Computed properties of Zr2AuAg (I4/mmm)

The starting structure is a calculated one from the Alexandria database (agm003163467).

How was it computed?
Our DFT code relaxed the cell in r2SCAN, with our DFT code's soft PAW datasets, plane waves to 500 eV, Gaussian smearing of 0.1 eV. That geometry also served for the hybrid HSE06 (our DFT code). A copy was also relaxed with PBEsol (our DFT code) and the machine-learned potential PET-MAD-S 1.6.

Computing times, on virtual CPUs of a shared AMD EPYC server
Method | k-points | One run
r2SCAN (our DFT code) | 11×11×11 | 42 s on 1 CPU
r2SCAN (VASP) | 11×11×11 | not given
PBEsol (our DFT code) | 11×11×11 | 25 s on 1 CPU
r2SCAN+SOC (our DFT code) | 11×11×11 | 86 s on 1 CPU
mTASK (VASP) | 11×11×11 | not given
HISS (our DFT code) | 10×10×10 | 46 s on 8 CPUs
HSE06 (our DFT code) | 10×10×10 | 42 s on 8 CPUs
PET-MAD-S 1.6 | n/a | under 1 s on 1 CPU
One run is the wall time to compute the 4-atom cell from scratch, at fixed geometry with those k-points, plus any analysis of its bands, orbitals and charges, which differs between methods.

HSE06 tends to make a metal's bands too wide and its moments too large, so a GGA is often nearer to measurement. The density of states is a broadened average over interpolated bands, and can be 20% or more from the value at the Fermi level itself.

What does the calculation predict?
Property | Method and value
Formation energy (eV/atom) | r2SCAN gives −0.272, PBEsol gives −0.316, PET-MAD-S 1.6 gives −0.274
Volume per atom (Å³) | r2SCAN gives 19.49, PBEsol gives 18.86, PET-MAD-S 1.6 gives 19.62
Bulk modulus (GPa) | PBEsol gives 130, PET-MAD-S 1.6 gives 106
Density of states at E_F (states/eV per atom) | r2SCAN gives 1.00, HSE06 gives 0.88, PBEsol gives 0.99
Shear modulus (GPa) | PBEsol gives 37, PET-MAD-S 1.6 gives 31
Debye temperature from elasticity (K) | PBEsol gives 235, PET-MAD-S 1.6 gives 216

It has no band gap in r2SCAN, and the states at the Fermi level are mainly Zr d. It has none in HISS or HSE06 either.

What is known of its stability?
At 0 K, PBEsol finds no imaginary vibration at the zone centre.

Where are the atoms?
{"space_group": "I4/mmm (No. 139)", "abc_angstrom": [4.303, 4.303, 8.424], "angles": [90, 90, 90], "sites": [["Zr", "4d", 0, 0.5, 0.25], ["Ag", "2a", 0, 0, 0], ["Au", "2b", 0, 0, 0.5]]}